Li2GeO3 (Cc)

This crystal was derived from Cu2GeO3 (Cc) by replacing Cu by Li.

How was it computed?
VASP relaxed the cell in r2SCAN, with PBE PAW potentials (Li_sv, O, Ge_d), a 520 eV cutoff, Gaussian smearing of 0.02 eV. That geometry also served for the hybrid HSE06 (VASP). A copy was also relaxed with PBEsol (VASP) and the machine-learned potential SevenNet-l3i5.

Computing times, on virtual CPUs of a shared AMD EPYC server
Method | k-points | One run
r2SCAN (VASP) | 5×5×5 | 3.1 min on 4 CPUs
PBEsol (VASP) | 5×5×5 | 3 min on 1 CPU
r2SCAN+D3(BJ) (VASP) | 5×5×5 | 7 min on 2 CPUs
TASK (VASP) | 5×5×5 | 4 min on 2 CPUs
r2SCAN0 (VASP) | 3×3×3 | 5.1 min on 12 CPUs
HSE06 (VASP) | 3×3×3 | 3.5 min on 12 CPUs
SevenNet-l3i5 | n/a | under 1 s on 1 CPU
One run is the wall time to compute the 12-atom cell from scratch, at fixed geometry with those k-points, plus any analysis of its bands, orbitals and charges, which differs between methods.

Where are the atoms?
Monoclinic, Cc (No. 9), with a = 5.366 Å, b = 9.422 Å, c = 5.222 Å, β = 107.4°
O 4a (0.399, 0.067, 0.120), 4a (0.384, 0.237, 0.578), 4a (0.359, 0.417, 0.080)
Li 4a (0.499, 0.415, 0.465), 4a (0.011, 0.242, 0.462)
Ge 4a (0.022, 0.589, 0.483)

Li has 4 O at 1.90 to 2.14 Å; Ge has 4 O at 1.72 to 1.84 Å.

What does the calculation predict?
Property | r2SCAN | HSE06 | PBEsol | SevenNet-l3i5
Band gap (eV) | 4.16 | 5.37 | 3.44 | n/a
Formation energy (eV/atom) | −2.150 | n/a | −2.027 | −1.952
Volume per atom (Å³) | 10.50 | n/a | 10.60 | 11.06
Bulk modulus (GPa) | n/a | n/a | n/a | 67
Harmonic-mean electron mass (m_e) | 0.521 | n/a | 0.501 | n/a

In r2SCAN the gap is indirect; the valence edge is mainly O p; the conduction edge is mainly O s, O p and Ge s.

What is known of its stability?
At 0 K, SevenNet-l3i5 finds no imaginary vibration in a supercell of 24 atoms.